Relaxed structures: Ba2ScIrO6

In Ba2ScIrO6, one O atom in 18 was replaced by C, S or Br. All runs used one cell of 30 atoms, in which the atoms and the lattice relaxed.

Ba2ScIrO6 (Fm-3m), spin-polarized, relaxed in r2SCAN:
{"group": "Fm-3m", "cell": {"a": 8.145}, "sites": [["Ba", "8c", 0.25, 0.25, 0.25], ["Ir", "4b", 0, 0, 0.5], ["O", "24e", 0, 0, 0.2577], ["Sc", "4a", 0, 0, 0]]}

Ba2ScIrO6 (Fm-3m), spin-polarized, relaxed in PBEsol:
{"group": "Fm-3m", "cell": {"a": 8.089}, "sites": [["Ba", "8c", 0.25, 0.25, 0.25], ["Ir", "4b", 0, 0, 0.5], ["O", "24e", 0, 0, 0.2572], ["Sc", "4a", 0, 0, 0]]}

C substituting for O in Ba2ScIrO6 (Fm-3m), 1 in 18, spin-polarized, relaxed in r2SCAN:
{"group": "Fmm2", "cell": {"a": 8.165, "b": 24.505, "c": 8.208}, "sites": [["Ba", "8b", 0.25, 0.25, 0.0836], ["Ba", "16e", 0.242, 0.0857, 0.5867], ["C", "4a", 0, 0, 0.0587], ["Ir", "4a", 0, 0, 0.8513], ["Ir", "8c", 0, 0.1673, 0.3321], ["O", "4a", 0, 0, 0.5912], ["O", "8c", 0, 0.0823, 0.8282], ["O", "8c", 0, 0.0865, 0.3302], ["O", "8c", 0, 0.1669, 0.576], ["O", "8c", 0, 0.1671, 0.09], ["O", "8c", 0, 0.2475, 0.3338], ["O", "8d", 0.247, 0, 0.8251], ["O", "16e", 0.2413, 0.1675, 0.3328], ["Sc", "4a", 0, 0, 0.3516], ["Sc", "8c", 0, 0.1667, 0.8356]]}

C substituting for O in Ba2ScIrO6 (Fm-3m), 1 in 18, spin-polarized, relaxed in PBEsol:
{"group": "Fmm2", "cell": {"a": 8.106, "b": 24.322, "c": 8.145}, "sites": [["Ba", "8b", 0.25, 0.25, 0.0833], ["Ba", "16e", 0.2426, 0.0856, 0.5866], ["C", "4a", 0, 0, 0.062], ["Ir", "4a", 0, 0, 0.8506], ["Ir", "8c", 0, 0.1672, 0.3319], ["O", "4a", 0, 0, 0.5926], ["O", "8c", 0, 0.0821, 0.828], ["O", "8c", 0, 0.086, 0.3306], ["O", "8c", 0, 0.1668, 0.5756], ["O", "8c", 0, 0.167, 0.0899], ["O", "8c", 0, 0.2477, 0.3336], ["O", "8d", 0.2467, 0, 0.8257], ["O", "16e", 0.2424, 0.1674, 0.3325], ["Sc", "4a", 0, 0, 0.3504], ["Sc", "8c", 0, 0.1668, 0.8351]]}

C substituting for O in Ba2ScIrO6 (Fm-3m), 1 in 18, spin-polarized, relaxed in HSE06:
{"group": "Fmm2", "cell": {"a": 8.104, "b": 24.524, "c": 8.208}, "sites": [["Ba", "8b", 0.25, 0.25, 0.084], ["Ba", "16e", 0.2409, 0.0848, 0.5873], ["C", "4a", 0, 0, 0.0559], ["Ir", "4a", 0, 0, 0.8506], ["Ir", "8c", 0, 0.1667, 0.3323], ["O", "4a", 0, 0, 0.5906], ["O", "8c", 0, 0.0824, 0.8285], ["O", "8c", 0, 0.0859, 0.3288], ["O", "8c", 0, 0.1663, 0.5772], ["O", "8c", 0, 0.1668, 0.0895], ["O", "8c", 0, 0.2483, 0.3341], ["O", "8d", 0.247, 0, 0.8237], ["O", "16e", 0.2359, 0.1674, 0.3332], ["Sc", "4a", 0, 0, 0.3515], ["Sc", "8c", 0, 0.167, 0.8364]]}

S substituting for O in Ba2ScIrO6 (Fm-3m), 1 in 18, spin-polarized, relaxed in r2SCAN:
{"group": "Fmm2", "cell": {"a": 8.153, "b": 24.441, "c": 8.473}, "sites": [["Ba", "8b", 0.25, 0.25, 0.0852], ["Ba", "16e", 0.2431, 0.0885, 0.5868], ["Ir", "4a", 0, 0, 0.8177], ["Ir", "8c", 0, 0.1677, 0.3351], ["O", "4a", 0, 0, 0.5825], ["O", "8c", 0, 0.0826, 0.8174], ["O", "8c", 0, 0.0881, 0.3439], ["O", "8c", 0, 0.1667, 0.0955], ["O", "8c", 0, 0.1702, 0.5729], ["O", "8c", 0, 0.2474, 0.3327], ["O", "8d", 0.2403, 0, 0.822], ["O", "16e", 0.2441, 0.1678, 0.3348], ["S", "4a", 0, 0, 0.0757], ["Sc", "4a", 0, 0, 0.3554], ["Sc", "8c", 0, 0.1668, 0.8362]]}

Br substituting for O in Ba2ScIrO6 (Fm-3m), 1 in 18, spin-polarized, relaxed in r2SCAN:
{"group": "Fmm2", "cell": {"a": 8.162, "b": 24.411, "c": 8.613}, "sites": [["Ba", "8b", 0.25, 0.25, 0.0876], ["Ba", "16e", 0.2387, 0.0921, 0.59], ["Br", "4a", 0, 0, 0.0744], ["Ir", "4a", 0, 0, 0.8064], ["Ir", "8c", 0, 0.1679, 0.3356], ["O", "4a", 0, 0, 0.5817], ["O", "8c", 0, 0.0829, 0.8129], ["O", "8c", 0, 0.0879, 0.3427], ["O", "8c", 0, 0.1666, 0.0946], ["O", "8c", 0, 0.1704, 0.5711], ["O", "8c", 0, 0.2471, 0.3317], ["O", "8d", 0.2435, 0, 0.8169], ["O", "16e", 0.2463, 0.168, 0.3358], ["Sc", "4a", 0, 0, 0.3637], ["Sc", "8c", 0, 0.1672, 0.8424]]}

Br substituting for O in Ba2ScIrO6 (Fm-3m), 1 in 18, spin-polarized, relaxed in PBEsol (doubtful):
{"group": "Fmm2", "cell": {"a": 8.072, "b": 24.29, "c": 8.541}, "sites": [["Ba", "8b", 0.25, 0.25, 0.0878], ["Ba", "16e", 0.2386, 0.0916, 0.5897], ["Br", "4a", 0, 0, 0.0748], ["Ir", "4a", 0, 0, 0.8069], ["Ir", "8c", 0, 0.1676, 0.3354], ["O", "4a", 0, 0, 0.5822], ["O", "8c", 0, 0.0826, 0.813], ["O", "8c", 0, 0.0866, 0.3428], ["O", "8c", 0, 0.1663, 0.095], ["O", "8c", 0, 0.1701, 0.5722], ["O", "8c", 0, 0.248, 0.3327], ["O", "8d", 0.2439, 0, 0.8155], ["O", "16e", 0.2449, 0.1678, 0.3355], ["Sc", "4a", 0, 0, 0.3634], ["Sc", "8c", 0, 0.1677, 0.8415]]}
